Trigonal Mn2Te3 from first principles

This crystal was modelled from Mn2S3 (R-3c) by replacing S by Te.

GPAW relaxed the cell in PBEsol, with GPAW's PBE PAW data sets, plane waves to 450 eV, Gaussian smearing of 0.1 eV. That geometry also served for revTPSS (VASP) and all-electron LDA (VWN) (FLEUR). A copy was also relaxed with the machine-learned potential PET-OMat-S.

Computing times, on virtual CPUs of a shared Intel Xeon server
Method | k-points | One run
PBEsol (GPAW) | 7×7×7 | 3.4 min on 8 CPUs
LDA (VWN) (FLEUR) | 7×7×7 | not given
revTPSS (VASP) | 7×7×7 | not given
HSE06 (VASP) | 4×4×4 | not given
PET-OMat-S | n/a | under 1 s on 1 CPU
One run is the wall time to compute the 10-atom cell from scratch, at fixed geometry with those k-points, plus any analysis of its bands, orbitals and charges, which differs between methods.

To within 0.02 Å, the relaxed crystal has the higher symmetry R-3c. In a test of crystals so near a higher symmetry, about one in twenty had stopped over 1 meV per atom short of its minimum. The formation energy's elemental references include antiferromagnetic fcc Mn. The density of states is a broadened average over interpolated bands, and can be 20% or more from the value at the Fermi level itself. Bulk Mn2Te3 was computed with one antiparallel order, which can lower its symmetry. At its relaxed geometry under PBEsol, the parallel order ends about 65 meV per magnetic atom higher, and no other order was tried.

The crystal is trigonal (R-3). Its primitive cell in extended XYZ format, in Å:
10
Lattice="3.3091 1.9105 5.6898 -3.3091 1.9105 5.6898 0 -3.821 5.6898" pbc="T T T"
Te -1.09 -1.932 9.957
Te -1.128 1.91 9.957
Te 2.218 0.022 9.957
Te -2.218 -0.022 7.112
Te 1.128 -1.91 7.112
Te 1.09 1.932 7.112
Mn 0 0 14.256
Mn 0 0 11.349
Mn 0 0 5.721
Mn 0 0 2.813

Property | Method and value
Formation energy (eV/atom) | PBEsol gives −0.130, PET-OMat-S gives −0.196
Volume per atom (Å³) | PBEsol gives 21.58, PET-OMat-S gives 25.65
Bulk modulus (GPa) | PET-OMat-S gives 36
Density of states at E_F (states/eV per atom) | PBEsol gives 0.75, revTPSS gives 0.64, LDA (VWN) gives 0.83

It has no band gap in PBEsol, and the states at the Fermi level are mainly Mn d.

At 0 K, PET-OMat-S finds no imaginary vibration in a supercell of 80 atoms.